Relaxed structures: AlBN2

Hydrostatic pressure was applied to AlBN2. The atoms and the lattice relaxed at each pressure.

AlBN2 (P-4m2), relaxed in LAK (VASP):
{"group": "P-4m2", "cell": {"a": 2.808, "c": 8.223}, "sites": [["Al", "2g", 0, 0.5, 0.1431], ["B", "2g", 0, 0.5, 0.6069], ["N", "1b", 0.5, 0.5, 0], ["N", "1c", 0.5, 0.5, 0.5], ["N", "2e", 0, 0, 0.2876]]}

AlBN2 (P-4m2), at 2.5 GPa, relaxed in r2SCAN (VASP):
{"group": "P-4m2", "cell": {"a": 2.789, "c": 8.179}, "sites": [["Al", "2g", 0, 0.5, 0.1437], ["B", "2g", 0, 0.5, 0.6062], ["N", "1b", 0.5, 0.5, 0], ["N", "1c", 0.5, 0.5, 0.5], ["N", "2e", 0, 0, 0.2888]]}

AlBN2 (P-4m2), at 2.5 GPa, relaxed in PBEsol (VASP):
{"group": "P-4m2", "cell": {"a": 2.784, "c": 8.202}, "sites": [["Al", "2g", 0, 0.5, 0.1445], ["B", "2g", 0, 0.5, 0.6056], ["N", "1b", 0.5, 0.5, 0], ["N", "1c", 0.5, 0.5, 0.5], ["N", "2e", 0, 0, 0.2908]]}

AlBN2 (P-4m2), at 2.5 GPa, relaxed in LDA (GPAW):
{"group": "P-4m2", "cell": {"a": 2.765, "c": 8.157}, "sites": [["Al", "2g", 0, 0.5, 0.1448], ["B", "2g", 0, 0.5, 0.6053], ["N", "1b", 0.5, 0.5, 0], ["N", "1c", 0.5, 0.5, 0.5], ["N", "2e", 0, 0, 0.2914]]}

AlBN2 (P-4m2), at 2.5 GPa, relaxed in LAK (VASP):
{"group": "P-4m2", "cell": {"a": 2.799, "c": 8.202}, "sites": [["Al", "2g", 0, 0.5, 0.1432], ["B", "2g", 0, 0.5, 0.6068], ["N", "1b", 0.5, 0.5, 0], ["N", "1c", 0.5, 0.5, 0.5], ["N", "2e", 0, 0, 0.2877]]}

AlBN2 (P-4m2), at 5 GPa, relaxed in r2SCAN (VASP):
{"group": "P-4m2", "cell": {"a": 2.78, "c": 8.159}, "sites": [["Al", "2g", 0, 0.5, 0.1438], ["B", "2g", 0, 0.5, 0.6062], ["N", "1b", 0.5, 0.5, 0], ["N", "1c", 0.5, 0.5, 0.5], ["N", "2e", 0, 0, 0.2889]]}

AlBN2 (P-4m2), at 5 GPa, relaxed in PBEsol (VASP):
{"group": "P-4m2", "cell": {"a": 2.775, "c": 8.181}, "sites": [["Al", "2g", 0, 0.5, 0.1445], ["B", "2g", 0, 0.5, 0.6055], ["N", "1b", 0.5, 0.5, 0], ["N", "1c", 0.5, 0.5, 0.5], ["N", "2e", 0, 0, 0.2909]]}

AlBN2 (P-4m2), at 5 GPa, relaxed in LDA (GPAW):
{"group": "P-4m2", "cell": {"a": 2.757, "c": 8.137}, "sites": [["Al", "2g", 0, 0.5, 0.1448], ["B", "2g", 0, 0.5, 0.6052], ["N", "1b", 0.5, 0.5, 0], ["N", "1c", 0.5, 0.5, 0.5], ["N", "2e", 0, 0, 0.2915]]}

AlBN2 (P-4m2), at 5 GPa, relaxed in LAK (VASP):
{"group": "P-4m2", "cell": {"a": 2.79, "c": 8.181}, "sites": [["Al", "2g", 0, 0.5, 0.1432], ["B", "2g", 0, 0.5, 0.6068], ["N", "1b", 0.5, 0.5, 0], ["N", "1c", 0.5, 0.5, 0.5], ["N", "2e", 0, 0, 0.2879]]}

AlBN2 (P-4m2), at 7.5 GPa, relaxed in r2SCAN (VASP):
{"group": "P-4m2", "cell": {"a": 2.772, "c": 8.14}, "sites": [["Al", "2g", 0, 0.5, 0.1438], ["B", "2g", 0, 0.5, 0.6062], ["N", "1b", 0.5, 0.5, 0], ["N", "1c", 0.5, 0.5, 0.5], ["N", "2e", 0, 0, 0.2891]]}

AlBN2 (P-4m2), at 7.5 GPa, relaxed in PBEsol (VASP):
{"group": "P-4m2", "cell": {"a": 2.767, "c": 8.161}, "sites": [["Al", "2g", 0, 0.5, 0.1446], ["B", "2g", 0, 0.5, 0.6055], ["N", "1b", 0.5, 0.5, 0], ["N", "1c", 0.5, 0.5, 0.5], ["N", "2e", 0, 0, 0.291]]}

AlBN2 (P-4m2), at 7.5 GPa, relaxed in LDA (GPAW):
{"group": "P-4m2", "cell": {"a": 2.749, "c": 8.119}, "sites": [["Al", "2g", 0, 0.5, 0.1449], ["B", "2g", 0, 0.5, 0.6052], ["N", "1b", 0.5, 0.5, 0], ["N", "1c", 0.5, 0.5, 0.5], ["N", "2e", 0, 0, 0.2916]]}

AlBN2 (P-4m2), at 7.5 GPa, relaxed in LAK (VASP):
{"group": "P-4m2", "cell": {"a": 2.782, "c": 8.161}, "sites": [["Al", "2g", 0, 0.5, 0.1433], ["B", "2g", 0, 0.5, 0.6067], ["N", "1b", 0.5, 0.5, 0], ["N", "1c", 0.5, 0.5, 0.5], ["N", "2e", 0, 0, 0.288]]}
